Relaxed structures: Rb2VBr6

One point defect at a time was put into Rb2VBr6: Rb interstitial; Xe interstitial; He interstitial. The perfect cell has 36 atoms. Its lattice was held, and the atoms relaxed.

Rb2VBr6 (Fm-3m), spin-polarized, relaxed in PBEsol (GPAW):
{"group": "Fm-3m", "cell": {"a": 10.305}, "sites": [["Br", "24e", 0, 0, 0.2398], ["Rb", "8c", 0.25, 0.25, 0.25], ["V", "4a", 0, 0, 0]]}

Rb2VBr6 (Fm-3m), spin-polarized, relaxed in LDA (SIESTA):
{"group": "Fm-3m", "cell": {"a": 10.0}, "sites": [["Br", "24e", 0, 0, 0.2452], ["Rb", "8c", 0.25, 0.25, 0.25], ["V", "4a", 0, 0, 0]]}

A neutral Rb interstitial in Rb2VBr6 (Fm-3m), 36-atom cell, spin-polarized, relaxed in PBEsol (GPAW):
{"group": "P-42m", "cell": {"a": 10.305, "c": 10.305}, "sites": [["Br", "4n", 0.2282, 0.2282, 0.4967], ["Br", "4n", 0.2759, 0.2759, 0.0218], ["Br", "8o", 0.0045, 0.244, 0.2335], ["Br", "8o", 0.2328, 0.4846, 0.2843], ["Rb", "1a", 0, 0, 0], ["Rb", "1b", 0.5, 0.5, 0.5], ["Rb", "1c", 0, 0, 0.5], ["Rb", "2e", 0, 0.5, 0], ["Rb", "2f", 0, 0.5, 0.5], ["Rb", "2h", 0.5, 0.5, 0.1448], ["V", "4n", 0.2394, 0.2394, 0.2607]]}

A neutral Rb interstitial in Rb2VBr6 (Fm-3m), 36-atom cell, spin-polarized, relaxed in LDA (SIESTA):
{"group": "P-42m", "cell": {"a": 10.0, "c": 10.0}, "sites": [["Br", "4n", 0.2309, 0.2309, 0.5002], ["Br", "4n", 0.2748, 0.2748, 0.0135], ["Br", "8o", 0.0004, 0.2443, 0.7666], ["Br", "8o", 0.2307, 0.4904, 0.2806], ["Rb", "1a", 0, 0, 0], ["Rb", "1b", 0.5, 0.5, 0.5], ["Rb", "1c", 0, 0, 0.5], ["Rb", "2e", 0, 0.5, 0], ["Rb", "2f", 0, 0.5, 0.5], ["Rb", "2h", 0.5, 0.5, 0.1429], ["V", "4n", 0.2398, 0.2398, 0.2584]]}

A neutral Xe interstitial in Rb2VBr6 (Fm-3m), 36-atom cell, spin-polarized, relaxed in PBEsol (GPAW):
37
Lattice="-7.2864 7.2864 0 0 0 -10.3045 -7.2864 -7.2864 0" pbc="T T T"
V -0.268 -0.264 -10.119
Br -4.483 -4.479 -8.871
Br -7.347 -0.064 -7.975
Rb -3.884 0.143 -7.883
Rb -7.137 3.406 -7.889
Rb -7.57 -3.564 -7.805
Rb -10.844 -0.284 -7.812
Br -0.207 -0.193 -7.773
Br -3.711 3.569 -7.837
Br -10.395 4.169 -7.316
Br -12.674 1.894 -5.537
Br -5.479 5.31 -5.359
Br -9.255 -1.966 -5.302
Br -5.486 1.804 -5.316
Br -1.98 1.809 -5.344
V -3.734 3.556 -5.334
Br -5.471 -1.989 -5.116
Br -9.271 1.812 -5.109
V -11.017 3.552 -4.875
Br -1.973 -1.974 -4.772
Xe -14.52 0.044 -3.009
Br -3.732 3.566 -2.833
Rb -7.502 -3.487 -2.732
Rb -10.771 -0.214 -2.722
Br -7.346 -0.061 -2.666
Rb -3.916 0.025 -2.71
Rb -7.265 3.373 -2.702
Br -3.894 -3.894 -2.523
Br -5.813 -5.777 -0.349
Br -9.101 -1.831 -0.161
Br -5.597 -1.77 -0.177
V -7.328 -0.046 -0.185
Br -1.881 1.529 -0.199
Br -9.067 1.672 -0.176
Br -5.58 1.716 -0.173
Br -9.218 5.331 -0.193
Br -5.734 5.435 -0.184

A neutral He interstitial in Rb2VBr6 (Fm-3m), 36-atom cell, spin-polarized, relaxed in PBEsol (GPAW):
{"group": "Pm-3m", "cell": {"a": 10.305}, "sites": [["Br", "6e", 0, 0, 0.2626], ["Br", "6f", 0.2602, 0.5, 0.5], ["Br", "12h", 0, 0.2401, 0.5], ["He", "1a", 0, 0, 0], ["Rb", "8g", 0.2508, 0.2508, 0.2508], ["V", "1b", 0.5, 0.5, 0.5], ["V", "3d", 0, 0, 0.5]]}
